Relaxed structures: Ag2CrGaF8

Films of Ag2CrGaF8 with (010) faces were cut to different thicknesses. Each has the bulk's composition, and bare surfaces. Indices refer to the conventional cell of the ordered crystal (Cmmm). The in-plane lattice was held at the bulk's, and all atoms relaxed.

Ag2CrGaF8 (Cmmm), spin-polarized, relaxed in PBEsol:
{"group": "Cmmm", "cell": {"a": 7.37, "b": 7.62, "c": 6.028}, "sites": [["Ag", "4k", 0, 0, 0.2498], ["Cr", "2c", 0, 0.5, 0.5], ["F", "4g", 0.2489, 0.5, 0], ["F", "4h", 0.246, 0, 0.5], ["F", "8n", 0, 0.3363, 0.2524], ["Ga", "2b", 0, 0.5, 0]]}

The (010) surface of Ag2CrGaF8 (Cmmm), 3.8 Å film, spin-polarized, relaxed in HSE06:
12
Lattice="6.0953 0 0 0 7.4251 0 0 0 15.4947" pbc="T T F"
F 1.524 0 6.537
F 4.571 0 6.537
Ga 0 0 7.747
Cr 3.048 0 7.747
F 0 1.871 7.747
F 3.048 1.903 7.747
Ag 1.517 3.713 7.747
Ag 4.578 3.713 7.747
F 3.048 5.522 7.747
F 0 5.554 7.747
F 1.524 0 8.958
F 4.571 0 8.958

The (010) surface of Ag2CrGaF8 (Cmmm), 3.8 Å film, spin-polarized, relaxed in PBEsol:
12
Lattice="6.0276 0 0 0 7.37 0 0 0 15.4947" pbc="T T F"
F 1.512 0 6.526
F 4.516 0 6.526
Ga 0 0 7.747
Cr 3.014 0 7.747
F 0 1.888 7.747
F 3.014 1.905 7.747
Ag 1.506 3.685 7.747
Ag 4.522 3.685 7.747
F 0 5.482 7.747
F 3.014 5.465 7.747
F 1.512 0 8.969
F 4.516 0 8.969

The (010) surface of Ag2CrGaF8 (Cmmm), 3.8 Å film, spin-polarized, relaxed in r2SCAN:
12
Lattice="6.0353 0 0 0 7.4095 0 0 0 15.4947" pbc="T T F"
F 1.504 0 6.528
F 4.532 0 6.528
Ga 0 0 7.747
Cr 3.018 0 7.747
F 0 1.876 7.747
F 3.018 1.908 7.747
Ag 1.5 3.705 7.747
Ag 4.536 3.705 7.747
F 0 5.534 7.747
F 3.018 5.501 7.747
F 1.504 0 8.967
F 4.532 0 8.967

The (010) surface of Ag2CrGaF8 (Cmmm), 7.6 Å film, spin-polarized, relaxed in HSE06:
24
Lattice="6.0953 0 0 0 7.4251 0 0 0 19.3047" pbc="T T F"
F 1.535 0 6.401
F 4.56 0 6.401
Ga 0 0 7.563
Cr 3.048 0 7.608
F 0 1.839 7.635
F 3.048 1.884 7.633
F 3.048 5.541 7.633
F 0 5.586 7.635
Ag 1.518 3.713 7.877
Ag 4.577 3.713 7.877
F 1.529 0 8.853
F 4.567 0 8.853
F 1.529 3.713 10.452
F 4.567 3.713 10.452
Ag 1.518 0 11.428
Ag 4.577 0 11.428
F 3.048 1.828 11.672
F 0 1.873 11.67
Ga 0 3.713 11.742
Cr 3.048 3.713 11.697
F 0 5.552 11.67
F 3.048 5.597 11.672
F 1.535 3.713 12.903
F 4.56 3.713 12.903

The (010) surface of Ag2CrGaF8 (Cmmm), 7.6 Å film, spin-polarized, relaxed in PBEsol:
24
Lattice="6.0276 0 0 0 7.37 0 0 0 19.3047" pbc="T T F"
F 1.525 0 6.418
F 4.503 0 6.418
Ga 0 0 7.594
Cr 3.014 0 7.638
F 0 1.855 7.658
F 3.014 1.888 7.66
F 0 5.515 7.658
F 3.014 5.482 7.66
Ag 1.505 3.685 7.915
Ag 4.523 3.685 7.915
F 1.512 0 8.891
F 4.515 0 8.891
F 1.512 3.685 10.413
F 4.515 3.685 10.413
Ag 1.505 0 11.39
Ag 4.523 0 11.39
F 0 1.83 11.647
F 3.014 1.797 11.644
F 0 5.54 11.647
F 3.014 5.573 11.644
Ga 0 3.685 11.711
Cr 3.014 3.685 11.667
F 1.525 3.685 12.887
F 4.503 3.685 12.887

The (010) surface of Ag2CrGaF8 (Cmmm), 7.6 Å film, spin-polarized, relaxed in r2SCAN:
24
Lattice="6.0353 0 0 0 7.4095 0 0 0 19.3047" pbc="T T F"
F 1.516 0 6.438
F 4.519 0 6.438
Ga 0 0 7.612
Cr 3.018 0 7.655
F 0 1.843 7.682
F 3.018 1.889 7.684
F 3.018 5.521 7.684
F 0 5.567 7.682
Ag 1.499 3.705 7.909
Ag 4.537 3.705 7.909
F 1.505 0 8.909
F 4.53 0 8.909
F 1.505 3.705 10.396
F 4.53 3.705 10.396
Ag 1.499 0 11.396
Ag 4.537 0 11.396
F 3.018 1.816 11.621
F 0 1.862 11.623
Cr 3.018 3.705 11.65
F 0 5.547 11.623
F 3.018 5.594 11.621
Ga 0 3.705 11.692
F 1.516 3.705 12.866
F 4.519 3.705 12.866

The (010) surface of Ag2CrGaF8 (Cmmm), 11.4 Å film, spin-polarized, relaxed in HSE06:
36
Lattice="6.0953 0 0 0 7.4251 0 0 0 23.1147" pbc="T T F"
F 1.535 0 6.409
F 4.561 0 6.409
Ga 0 0 7.583
Cr 3.048 0 7.617
F 0 1.844 7.617
F 3.048 1.886 7.621
F 3.048 5.54 7.621
F 0 5.581 7.617
Ag 1.518 3.713 7.721
Ag 4.577 3.713 7.721
F 1.524 0 8.858
F 4.571 0 8.858
F 1.534 3.713 10.324
F 4.561 3.713 10.324
Ag 1.519 0 11.557
Ag 4.577 0 11.557
F 3.048 1.845 11.557
F 0 1.894 11.557
Ga 0 3.713 11.557
Cr 3.048 3.713 11.557
F 0 5.531 11.557
F 3.048 5.58 11.557
F 1.534 3.713 12.791
F 4.561 3.713 12.791
F 1.524 0 14.257
F 4.571 0 14.257
Ag 1.518 3.713 15.393
Ag 4.577 3.713 15.393
Ga 0 0 15.532
Cr 3.048 0 15.498
F 0 1.844 15.498
F 3.048 1.886 15.494
F 3.048 5.54 15.494
F 0 5.581 15.498
F 1.535 0 16.706
F 4.561 0 16.706

The (010) surface of Ag2CrGaF8 (Cmmm), 11.4 Å film, spin-polarized, relaxed in PBEsol:
36
Lattice="6.0276 0 0 0 7.37 0 0 0 23.1147" pbc="T T F"
F 1.526 0 6.486
F 4.502 0 6.486
Ga 0 0 7.672
Cr 3.014 0 7.708
F 0 1.859 7.695
F 3.014 1.888 7.71
F 0 5.511 7.695
F 3.014 5.482 7.71
Ag 1.505 3.685 7.796
Ag 4.523 3.685 7.796
F 1.508 0 8.958
F 4.519 0 8.958
F 1.522 3.685 10.312
F 4.506 3.685 10.312
Ag 1.505 0 11.557
Ag 4.523 0 11.557
F 3.014 1.814 11.557
F 0 1.853 11.557
Ga 0 3.685 11.557
Cr 3.014 3.685 11.557
F 0 5.517 11.557
F 3.014 5.556 11.557
F 1.522 3.685 12.802
F 4.506 3.685 12.802
F 1.508 0 14.157
F 4.519 0 14.157
Ag 1.505 3.685 15.319
Ag 4.523 3.685 15.319
Ga 0 0 15.442
Cr 3.014 0 15.406
F 0 1.859 15.42
F 3.014 1.888 15.405
F 0 5.511 15.42
F 3.014 5.482 15.405
F 1.526 0 16.628
F 4.502 0 16.628

The (010) surface of Ag2CrGaF8 (Cmmm), 11.4 Å film, spin-polarized, relaxed in r2SCAN:
36
Lattice="6.0353 0 0 0 7.4095 0 0 0 23.1147" pbc="T T F"
F 1.517 0 6.53
F 4.519 0 6.53
Ga 0 0 7.714
Cr 3.018 0 7.749
F 0 1.846 7.745
F 0 5.563 7.745
F 3.018 1.89 7.756
Ag 1.499 3.705 7.816
Ag 4.536 3.705 7.816
F 3.018 5.52 7.756
F 1.501 0 8.999
F 4.534 0 8.999
F 1.514 3.705 10.313
F 4.521 3.705 10.313
Ag 1.498 0 11.557
Ag 4.537 0 11.557
F 3.018 1.835 11.557
F 0 1.887 11.557
Ga 0 3.705 11.557
Cr 3.018 3.705 11.557
F 0 5.522 11.557
F 3.018 5.575 11.557
F 1.514 3.705 12.802
F 4.521 3.705 12.802
F 1.501 0 14.116
F 4.534 0 14.116
Ag 1.499 3.705 15.299
Ag 4.536 3.705 15.299
Ga 0 0 15.4
Cr 3.018 0 15.365
F 0 1.846 15.369
F 3.018 1.89 15.359
F 3.018 5.52 15.359
F 0 5.563 15.369
F 1.517 0 16.585
F 4.519 0 16.585
